Relaxed structures: CuAgCdSiSe2Te2

The Ag and Cu atoms of CuAgCdSiSe2Te2 were arranged in different patterns on the sites that they share. All patterns used one cell of 16 atoms with 4 of these sites, and the atoms and the lattice relaxed.

CuAgCdSiSe2Te2 (Aem2), relaxed in PBEsol (Quantum ESPRESSO):
{"group": "Aem2", "cell": {"a": 8.458, "b": 8.505, "c": 11.603}, "sites": [["Ag", "4a", 0, 0, 0.2454], ["Cd", "4c", 0.2548, 0.25, 0.9791], ["Cu", "4b", 0.5, 0, 0.2548], ["Se", "4c", 0.0301, 0.25, 0.3706], ["Se", "4c", 0.4739, 0.25, 0.3511], ["Si", "4c", 0.2583, 0.25, 0.4791], ["Te", "8d", 0.2652, 0.0197, 0.6161]]}

CuAgCdSiSe2Te2 (Aem2), relaxed in r2SCAN (VASP):
{"group": "Aem2", "cell": {"a": 8.54, "b": 8.585, "c": 11.696}, "sites": [["Ag", "4a", 0, 0, 0.2439], ["Cd", "4c", 0.2545, 0.25, 0.9802], ["Cu", "4b", 0.5, 0, 0.2525], ["Se", "4c", 0.0331, 0.25, 0.3731], ["Se", "4c", 0.4719, 0.25, 0.3531], ["Si", "4c", 0.2589, 0.25, 0.4794], ["Te", "8d", 0.2653, 0.0214, 0.6151]]}

CuAgCdSiSe2Te2 (Ama2), relaxed in PBEsol (Quantum ESPRESSO):
{"group": "Ama2", "cell": {"a": 8.388, "b": 8.575, "c": 11.582}, "sites": [["Ag", "4a", 0, 0, 0.7631], ["Cd", "4b", 0.25, 0.2432, 0.9793], ["Cu", "4a", 0, 0, 0.2433], ["Se", "8c", 0.0273, 0.2319, 0.3589], ["Si", "4b", 0.25, 0.2397, 0.4786], ["Te", "4b", 0.25, 0.0132, 0.6134], ["Te", "4b", 0.25, 0.4732, 0.6168]]}

CuAgCdSiSe2Te2 (Ama2), relaxed in r2SCAN (VASP):
{"group": "Ama2", "cell": {"a": 8.453, "b": 8.666, "c": 11.681}, "sites": [["Ag", "4a", 0, 0, 0.7625], ["Cd", "4b", 0.25, 0.2438, 0.9804], ["Cu", "4a", 0, 0, 0.2416], ["Se", "8c", 0.0297, 0.2314, 0.3607], ["Si", "4b", 0.25, 0.2391, 0.4787], ["Te", "4b", 0.25, 0.0149, 0.6122], ["Te", "4b", 0.25, 0.4714, 0.6154]]}
